Relaxed structures: InGaAlSb3

Films of InGaAlSb3 with (100) faces were cut to different thicknesses. Each has the bulk's composition, and bare surfaces. Indices refer to the conventional cell of the ordered crystal (Imm2). On the tetragonal axes of the simpler crystal in which Al and Ga aren't told apart, (100) is of the type {100}. The in-plane lattice was held at the bulk's, and all atoms relaxed.

The (100) surface of InGaAlSb3 (Imm2), 4.4 Å film, relaxed in PBEsol:
12
Lattice="4.4416 0 0 0 18.6979 0 0 0 15.2172" pbc="T T F"
Sb 0 17.052 6.137
Sb 0 4.303 6.227
Sb 0 10.626 6.235
Al 2.221 3.305 7.327
Ga 2.221 9.635 7.331
In 2.221 15.848 7.304
Ga 0 0.286 7.886
In 0 6.499 7.913
Al 0 12.654 7.891
Sb 2.221 1.277 8.982
Sb 2.221 13.652 8.99
Sb 2.221 7.703 9.08

The (100) surface of InGaAlSb3 (Imm2), 6.7 Å film, relaxed in PBEsol:
18
Lattice="4.4416 0 0 0 18.6979 0 0 0 17.4343" pbc="T T F"
Sb 0 4.565 6.163
Sb 0 10.917 6.294
Sb 0 17.378 6.251
In 2.221 15.844 6.919
Al 2.221 3.314 6.957
Ga 2.221 9.636 7.006
Sb 2.221 1.316 8.717
In 0 5.847 8.717
Sb 2.221 7.615 8.717
Al 0 12.107 8.717
Sb 2.221 13.666 8.717
Ga 0 18.443 8.717
Ga 2.221 9.636 10.429
Al 2.221 3.314 10.477
In 2.221 15.844 10.516
Sb 0 10.917 11.14
Sb 0 17.378 11.183
Sb 0 4.565 11.272

The (100) surface of InGaAlSb3 (Imm2), 8.9 Å film, relaxed in PBEsol:
24
Lattice="4.4416 0 0 0 18.6979 0 0 0 19.6515" pbc="T T F"
Sb 0 4.532 6.162
Sb 0 10.836 6.204
Sb 0 17.459 6.241
In 2.221 15.991 7.05
Al 2.221 3.377 7.101
Ga 2.221 9.659 7.079
Al 0 12.223 8.492
In 0 5.988 8.595
Ga 0 18.615 8.635
Sb 2.221 13.732 8.684
Sb 2.221 7.703 8.833
Sb 2.221 1.422 8.889
Sb 0 10.771 10.762
Sb 0 17.052 10.819
Sb 0 4.383 10.968
Ga 2.221 9.266 11.017
In 2.221 15.337 11.057
Al 2.221 2.875 11.159
Ga 0 0.31 12.573
In 0 6.642 12.602
Al 0 12.726 12.551
Sb 2.221 1.487 13.447
Sb 2.221 8.11 13.41
Sb 2.221 13.881 13.489

The (100) surface of InGaAlSb3 (Imm2), 11.1 Å film, relaxed in PBEsol:
30
Lattice="4.4416 0 0 0 18.6979 0 0 0 21.8686" pbc="T T F"
Sb 0 4.604 6.129
Sb 0 10.967 6.302
Sb 0 17.433 6.291
Al 2.221 3.418 7.015
In 2.221 15.956 7.041
Ga 2.221 9.745 7.084
In 0 6.027 8.584
Al 0 12.224 8.667
Sb 2.221 13.728 8.7
Ga 0 18.619 8.675
Sb 2.221 1.424 8.75
Sb 2.221 7.732 8.753
Al 2.221 2.956 10.934
Sb 0 4.452 10.934
Ga 2.221 9.254 10.934
Sb 0 10.772 10.934
In 2.221 15.465 10.934
Sb 0 17.186 10.934
Sb 2.221 1.424 13.118
Sb 2.221 7.732 13.116
Al 0 12.224 13.201
Sb 2.221 13.728 13.168
Ga 0 18.619 13.194
In 0 6.027 13.284
Ga 2.221 9.745 14.784
In 2.221 15.956 14.827
Al 2.221 3.418 14.854
Sb 0 10.967 15.567
Sb 0 17.433 15.578
Sb 0 4.604 15.74
